Crystal record: MgZn2Bi2 (P-3m1)

MgZn2Bi2 was modelled from CaZn2Bi2 (P-3m1) by replacing Ca by Mg.

How was it computed?
The geometry is from PBEsol (VASP, 520 eV cutoff) under symmetry constraints. Single-point runs followed with the hybrid HSE06 (VASP) and the hybrid HSE12s (VASP). Values from the machine-learned potential PET-OMAD-S follow a separate relaxation.

Computing times, on virtual CPUs of a shared Intel Xeon server
Method | k-points | One run
PBEsol (VASP) | 9×9×5 | 74 s on 1 CPU
r2SCAN (VASP) | 9×9×5 | 3.8 min on 2 CPUs
HSE06 (VASP) | 8×8×4 | 3.7 min on 16 CPUs
HSE12s (VASP) | 8×8×4 | 4 min on 16 CPUs
PET-OMAD-S | n/a | under 1 s on 1 CPU
One run is the wall time to compute the 5-atom cell from scratch, at fixed geometry with those k-points, plus any analysis of its bands, orbitals and charges, which differs between methods. HSE06 (VASP) takes its exact exchange from every second k-point along each axis. HSE12s (VASP) takes its exact exchange from every second k-point along each axis.

A machine-learned potential finds that this structure, once disturbed, distorts and gains at least 43 meV per atom. HSE06 tends to make a metal's bands too wide and its moments too large, so a GGA is often nearer to measurement. HSE12s tends to make a metal's bands too wide and its moments too large, so a GGA is often nearer to measurement. HSE12s is a refit of the screened hybrid HSE06, with more exact exchange of half the range. The density of states is a broadened average over interpolated bands, and can be 20% or more from the value at the Fermi level itself.

Where are the atoms?
The crystal is trigonal (P-3m1). Its primitive cell in extended XYZ format, in Å:
5
Lattice="4.404 0 0 -2.202 3.8139 0 0 0 7.4135" pbc="T T T"
Mg 0 0 0
Zn 0 2.543 2.902
Zn 2.202 1.271 4.512
Bi 0 2.543 5.705
Bi 2.202 1.271 1.708

What does the calculation predict?
Property | Method and value
Formation energy (eV/atom) | PBEsol gives 0.030, PET-OMAD-S gives 0.025
Volume per atom (Å³) | PBEsol gives 24.90, PET-OMAD-S gives 24.88
Bulk modulus (GPa) | PBEsol gives 45, PET-OMAD-S gives 44
Density of states at E_F (states/eV per atom) | PBEsol gives 0.23, HSE06 gives 0.16, HSE12s gives 0.16
Shear modulus (GPa) | PBEsol gives 7, PET-OMAD-S gives 8
Debye temperature from elasticity (K) | PBEsol gives 109, PET-OMAD-S gives 118
Highest phonon at Γ (cm⁻¹) | PBEsol gives 170, PET-OMAD-S gives 168

It has no band gap in PBEsol. It has none in HSE06 or HSE12s either.

What is known of its stability?
At 0 K, PBEsol finds no imaginary vibration at the zone centre, though PBEsol in the program GPAW finds almost no stiffness against one strain. In PBEsol it is unstable against its elements.